Relaxed structures: NaI

The outermost plane of Na on both faces of a (110) film of NaI was replaced by Li, Rb or Ag. The film has 10 atoms in its cell. They relaxed, at the in-plane lattice that an earlier step gave it.

A (110) film of NaI, about 11 Å thick, relaxed in PBEsol (GPAW):
10
Lattice="4.5289 0 0 0 6.4048 0 0 0 22.0627" pbc="T T F"
I 2.264 0 6.458
Na 2.264 3.202 6.723
Na 0 0 8.654
I 0 3.202 8.791
I 2.264 0 11.031
Na 2.264 3.202 11.031
I 0 3.202 13.271
Na 0 0 13.409
Na 2.264 3.202 15.34
I 2.264 0 15.604

A (110) film of NaI, about 11 Å thick, with Li for the outermost Na, relaxed in PBEsol (GPAW):
10
Lattice="4.5289 0 0 0 6.4048 0 0 0 22.1411" pbc="T T F"
I 2.264 0 6.625
Li 2.264 3.202 7.083
Na 0 0 8.693
I 0 3.202 8.742
I 2.264 0 11.071
Na 2.264 3.202 11.071
Na 0 0 13.448
I 0 3.202 13.399
Li 2.264 3.202 15.058
I 2.264 0 15.516

A (110) film of NaI, about 11 Å thick, with Rb for the outermost Na, relaxed in PBEsol (GPAW):
10
Lattice="4.5289 0 0 0 6.4048 0 0 0 22.1411" pbc="T T F"
Rb 2.264 3.202 6.157
I 2.264 0 6.495
Na 0 0 8.776
I 0 3.202 8.84
I 2.264 0 11.071
Na 2.264 3.202 11.071
I 0 3.202 13.301
Na 0 0 13.365
I 2.264 0 15.646
Rb 2.264 3.202 15.985

A (110) film of NaI, about 11 Å thick, with Ag for the outermost Na, relaxed in PBEsol (GPAW):
10
Lattice="4.5289 0 0 0 6.4048 0 0 0 22.1411" pbc="T T F"
I 2.264 0 6.6
Ag 2.264 3.202 7.136
Na 0 0 8.659
I 0 3.202 8.76
I 2.264 0 11.071
Na 2.264 3.202 11.071
I 0 3.202 13.381
Na 0 0 13.483
Ag 2.264 3.202 15.005
I 2.264 0 15.541
